Relaxed structures: Sc3Co2Zn

In Sc3Co2Zn, every Co atom was replaced by Ni or Ir. Each began in the structure of Sc3Co2Zn, and the atoms and the lattice relaxed within its symmetry.

Sc3Co2Zn (P4/mmm), not the ground state, relaxed in PBEsol (VASP) (doubtful):
{"group": "P4/mmm", "cell": {"a": 3.107, "c": 9.742}, "sites": [["Co", "2h", 0.5, 0.5, 0.16], ["Sc", "1a", 0, 0, 0], ["Sc", "2g", 0, 0, 0.3129], ["Zn", "1d", 0.5, 0.5, 0.5]]}

Sc3Co2Zn (P4/mmm), not the ground state, relaxed in LDA (GPAW) (doubtful):
{"group": "P4/mmm", "cell": {"a": 3.068, "c": 9.597}, "sites": [["Co", "2h", 0.5, 0.5, 0.1602], ["Sc", "1a", 0, 0, 0], ["Sc", "2g", 0, 0, 0.3133], ["Zn", "1d", 0.5, 0.5, 0.5]]}

Sc3Co2Zn (P4/mmm), not the ground state, relaxed in r2SCAN (GPAW) (doubtful):
{"group": "P4/mmm", "cell": {"a": 3.126, "c": 9.893}, "sites": [["Co", "2h", 0.5, 0.5, 0.1597], ["Sc", "1a", 0, 0, 0], ["Sc", "2g", 0, 0, 0.3142], ["Zn", "1d", 0.5, 0.5, 0.5]]}

Sc3Co2Zn (P4/mmm), not the ground state, relaxed in r2SCAN-L (VASP) (doubtful):
{"group": "P4/mmm", "cell": {"a": 3.131, "c": 9.867}, "sites": [["Co", "2h", 0.5, 0.5, 0.1602], ["Sc", "1a", 0, 0, 0], ["Sc", "2g", 0, 0, 0.3142], ["Zn", "1d", 0.5, 0.5, 0.5]]}

Sc3Ni2Zn (P4/mmm), relaxed in PBEsol (VASP):
{"group": "P4/mmm", "cell": {"a": 3.18, "c": 9.578}, "sites": [["Ni", "2h", 0.5, 0.5, 0.1611], ["Sc", "1a", 0, 0, 0], ["Sc", "2g", 0, 0, 0.3175], ["Zn", "1d", 0.5, 0.5, 0.5]]}

Sc3Ni2Zn (P4/mmm), relaxed in r2SCAN-L (VASP):
{"group": "P4/mmm", "cell": {"a": 3.208, "c": 9.662}, "sites": [["Ni", "2h", 0.5, 0.5, 0.1613], ["Sc", "1a", 0, 0, 0], ["Sc", "2g", 0, 0, 0.3182], ["Zn", "1d", 0.5, 0.5, 0.5]]}

Sc3Ni2Zn (P4/mmm), relaxed in LDA (SIESTA):
{"group": "P4/mmm", "cell": {"a": 3.127, "c": 9.358}, "sites": [["Ni", "2h", 0.5, 0.5, 0.1627], ["Sc", "1a", 0, 0, 0], ["Sc", "2g", 0, 0, 0.3197], ["Zn", "1d", 0.5, 0.5, 0.5]]}

Sc3Ir2Zn (P4/mmm), relaxed in PBEsol (VASP):
{"group": "P4/mmm", "cell": {"a": 3.171, "c": 10.027}, "sites": [["Ir", "2h", 0.5, 0.5, 0.1648], ["Sc", "1a", 0, 0, 0], ["Sc", "2g", 0, 0, 0.3235], ["Zn", "1d", 0.5, 0.5, 0.5]]}

Sc3Ir2Zn (P4/mmm), relaxed in LDA (GPAW):
{"group": "P4/mmm", "cell": {"a": 3.141, "c": 9.876}, "sites": [["Ir", "2h", 0.5, 0.5, 0.1652], ["Sc", "1a", 0, 0, 0], ["Sc", "2g", 0, 0, 0.3252], ["Zn", "1d", 0.5, 0.5, 0.5]]}

Sc3Ir2Zn (P4/mmm), relaxed in r2SCAN (GPAW):
{"group": "P4/mmm", "cell": {"a": 3.197, "c": 10.123}, "sites": [["Ir", "2h", 0.5, 0.5, 0.1648], ["Sc", "1a", 0, 0, 0], ["Sc", "2g", 0, 0, 0.3231], ["Zn", "1d", 0.5, 0.5, 0.5]]}

Sc3Ir2Zn (P4/mmm), relaxed in r2SCAN-L (VASP):
{"group": "P4/mmm", "cell": {"a": 3.206, "c": 10.083}, "sites": [["Ir", "2h", 0.5, 0.5, 0.1654], ["Sc", "1a", 0, 0, 0], ["Sc", "2g", 0, 0, 0.3243], ["Zn", "1d", 0.5, 0.5, 0.5]]}

Sc3Ir2Zn (P4/mmm), held on the lattice of Sc3Co2Zn, relaxed in PBEsol (VASP):
{"group": "P4/mmm", "cell": {"a": 3.107, "c": 9.742}, "sites": [["Ir", "2h", 0.5, 0.5, 0.1663], ["Sc", "1a", 0, 0, 0], ["Sc", "2g", 0, 0, 0.3284], ["Zn", "1d", 0.5, 0.5, 0.5]]}

Sc3Ir2Zn (P4/mmm), held on the lattice of Sc3Co2Zn, relaxed in r2SCAN-L (VASP):
{"group": "P4/mmm", "cell": {"a": 3.131, "c": 9.867}, "sites": [["Ir", "2h", 0.5, 0.5, 0.1666], ["Sc", "1a", 0, 0, 0], ["Sc", "2g", 0, 0, 0.3283], ["Zn", "1d", 0.5, 0.5, 0.5]]}

Sc3Ir2Zn (P4/mmm), held on the lattice of Sc3Co2Zn, relaxed in LDA (SIESTA):
{"group": "P4/mmm", "cell": {"a": 3.068, "c": 9.507}, "sites": [["Ir", "2h", 0.5, 0.5, 0.1674], ["Sc", "1a", 0, 0, 0], ["Sc", "2g", 0, 0, 0.3318], ["Zn", "1d", 0.5, 0.5, 0.5]]}
